Relaxed structures: InGaAlSb3

In InGaAlSb3, every Sb atom was replaced by P or As. Each began in the structure of InGaAlSb3, and the atoms and the lattice relaxed within its symmetry.

InGaAlAs3 (Pmm2), relaxed in PBEsol (VASP):
{"group": "Pmm2", "cell": {"a": 4.103, "b": 4.106, "c": 17.467}, "sites": [["Al", "1a", 0, 0, 0.6667], ["Al", "1d", 0.5, 0.5, 0.5077], ["As", "1b", 0, 0.5, 0.2453], ["As", "1b", 0, 0.5, 0.5873], ["As", "1b", 0, 0.5, 0.9041], ["As", "1c", 0.5, 0, 0.0881], ["As", "1c", 0.5, 0, 0.4295], ["As", "1c", 0.5, 0, 0.746], ["Ga", "1d", 0.5, 0.5, 0.1667], ["Ga", "1d", 0.5, 0.5, 0.8255], ["In", "1a", 0, 0, 0.3372], ["In", "1a", 0, 0, 0.996]]}

InGaAlAs3 (Pmm2), held on the lattice of InGaAlSb3, relaxed in PBEsol (VASP):
{"group": "Pmm2", "cell": {"a": 4.431, "b": 4.434, "c": 18.789}, "sites": [["Al", "1a", 0, 0, 0.666], ["Al", "1d", 0.5, 0.5, 0.5075], ["As", "1b", 0, 0.5, 0.2469], ["As", "1b", 0, 0.5, 0.5868], ["As", "1b", 0, 0.5, 0.905], ["As", "1c", 0.5, 0, 0.0872], ["As", "1c", 0.5, 0, 0.4292], ["As", "1c", 0.5, 0, 0.7449], ["Ga", "1d", 0.5, 0.5, 0.1671], ["Ga", "1d", 0.5, 0.5, 0.8254], ["In", "1a", 0, 0, 0.3379], ["In", "1a", 0, 0, 0.9961]]}
